Relaxed structures: Ta2O5

Films of Ta2O5 with (010) faces were cut to different thicknesses. Each has the bulk's composition, and bare surfaces. The in-plane lattice was held at the bulk's, and all atoms relaxed.

The (010) surface of Ta2O5 (Cmmm), 6.6 Å film, relaxed in PBE (VASP):
7
Lattice="3.8711 0 0 0 3.891 0 0 0 17.8654" pbc="T T F"
O 0.968 0 6.657
O 2.903 1.945 6.693
Ta 2.903 0 7.041
O 2.903 0 8.933
Ta 2.903 0 10.824
O 0.968 0 11.209
O 2.903 1.945 11.172

The (010) surface of Ta2O5 (Cmmm), 13.1 Å film, relaxed in PBE (VASP):
14
Lattice="3.8711 0 0 0 3.891 0 0 0 24.4393" pbc="T T F"
O 0.968 0 6.686
O 2.903 1.945 6.666
Ta 2.903 0 7.039
O 2.903 0 8.932
Ta 2.903 0 10.847
O 2.903 1.945 10.873
O 0.968 0 11.377
O 2.903 0 13.062
Ta 0.968 0 13.592
O 0.968 1.945 13.566
O 0.968 0 15.507
Ta 0.968 0 17.4
O 2.903 0 17.754
O 0.968 1.945 17.774

The (010) surface of Ta2O5 (Cmmm), 19.7 Å film, relaxed in PBE (VASP):
21
Lattice="3.8711 0 0 0 3.891 0 0 0 31.0132" pbc="T T F"
O 0.968 0 6.683
O 2.903 1.945 6.664
Ta 2.903 0 7.037
O 2.903 0 8.93
Ta 2.903 0 10.844
O 2.903 1.945 10.872
O 0.968 0 11.37
O 2.903 0 13.067
Ta 0.968 0 13.59
O 0.968 1.945 13.556
O 0.968 0 15.507
Ta 0.968 0 17.423
O 0.968 1.945 17.457
O 2.903 0 17.946
O 0.968 0 19.643
O 2.903 1.945 20.141
Ta 2.903 0 20.169
O 2.903 0 22.083
Ta 2.903 0 23.976
O 0.968 0 24.33
O 2.903 1.945 24.35
